Crystal record: ZnCuSnSiAs4 (I-4)

This crystal was derived from Zn2SnSiAs4 (I-42m) by replacing 50% of the Zn by Cu in an ordered pattern.

Structure relaxed by r2SCAN in our DFT code. Relaxed separately: the hybrid HSE06 (our DFT code) and PBEsol (our DFT code).

Computing times, on virtual CPUs of a shared AMD EPYC server
Method | k-points | One run
r2SCAN (our DFT code) | 8×8×8 | 2.8 min on 1 CPU
PBEsol (our DFT code) | 8×8×8 | 1.9 min on 1 CPU
TPSS (VASP) | 8×8×8 | not given
mTASK (VASP) | 8×8×8 | not given
HSE06 (our DFT code) | 8×8×8 | 74 s on 16 CPUs
One run is the wall time to compute the 8-atom cell from scratch, at fixed geometry with those k-points, plus any analysis of its bands, orbitals and charges, which differs between methods.

HSE06 tends to make a metal's bands too wide and its moments too large, so a GGA is often nearer to measurement. The density of states is a broadened average over interpolated bands, and can be 20% or more from the value at the Fermi level itself.

The crystal is tetragonal (I-4). Its primitive cell in JSON:
{"lattice_angstrom": [[-2.7866, -2.7866, 5.8203], [2.7866, 2.7866, 5.8203], [-2.7866, 2.7866, -5.8203]], "species": ["Si", "Cu", "Zn", "As", "As", "As", "As", "Sn"], "fractional": [[0.5, 0.5, 0.0], [0.25, 0.75, 0.5], [0.75, 0.25, 0.5], [0.1454, 0.6059, 0.0144], [0.3941, 0.4085, 0.5394], [0.5915, 0.131, 0.9856], [0.869, 0.8546, 0.4606], [0.0, 0.0, 0.0]]}

At 0 K, r2SCAN finds no imaginary vibration at the zone centre. Its r2SCAN energy of mixing from Zn2SnSiAs4 and Cu2SnSiAs4 in the I-42m structure is +16 meV/atom.

Property | Method and value
Formation energy (eV/atom) | r2SCAN gives −0.140, HSE06 gives −0.122, PBEsol gives −0.054
Volume per atom (Å³) | r2SCAN gives 22.60, HSE06 gives 22.78, PBEsol gives 22.34
Bulk modulus (GPa) | PBEsol gives 71
Density of states within 0.4 eV of E_F (states/eV per atom) | r2SCAN gives 0.34, HSE06 gives 0.29, PBEsol gives 0.34
Shear modulus (GPa) | PBEsol gives 25
Debye temperature from elasticity (K) | PBEsol gives 256

It has no band gap in r2SCAN. It has none in HSE06 either.